Crystal record: Y3NiPtAg3 (P-62c)

This crystal was built from Y3Pt2Au3 (P-62m) by replacing Au by Ag, then replacing 50% of the Pt by Ni in an ordered pattern.

Structure relaxed by r2SCAN in the program VASP. Relaxed separately: PBEsol (VASP) and the machine-learned potential SevenNet-0.

Computing times, on virtual CPUs of a shared Intel Xeon server
Method | k-points | One run
r2SCAN (VASP) | 5×5×4 | not given
r2SCAN (GPAW) | 5×5×4 | 5.1 min on 8 CPUs
PBEsol (VASP) | 5×5×4 | not given
TM (VASP) | 5×5×4 | not given
SevenNet-0 | n/a | under 1 s on 1 CPU
One run is the wall time to compute the 16-atom cell from scratch, at fixed geometry with those k-points, plus any analysis of its bands, orbitals and charges, which differs between methods.

The properties listed below are for a state with no moment on Ni. The density of states is a broadened average over interpolated bands, and can be 20% or more from the value at the Fermi level itself.

data_Y3NiPtAg3
_symmetry_space_group_name_H-M 'P-62c'
_symmetry_Int_Tables_number 190
_cell_length_a 7.314
_cell_length_b 7.314
_cell_length_c 7.299
_cell_angle_alpha 90
_cell_angle_beta 90
_cell_angle_gamma 120
loop_
_atom_site_label
_atom_site_fract_x
_atom_site_fract_y
_atom_site_fract_z
Y1 0 0.5882 0
Ni1 0.6667 0.3333 0.25
Pt1 0.3333 0.6667 0.25
Ag1 0.2343 0.0114 0.25

At 0 K, SevenNet-0 finds no imaginary vibration at the zone centre. Its r2SCAN energy of mixing from Y3Pt2Ag3 and Y3Ni2Ag3 in the P-62m structure is +5 meV/atom.

Property | r2SCAN | PBEsol | SevenNet-0
Formation energy (eV/atom) | −0.574 | −0.545 | −0.589
Volume per atom (Å³) | 21.13 | 20.40 | 21.61
Bulk modulus (GPa) | n/a | n/a | 81
Density of states within 0.4 eV of E_F (states/eV per atom) | 0.58 | 0.61 | n/a

It has no band gap in r2SCAN.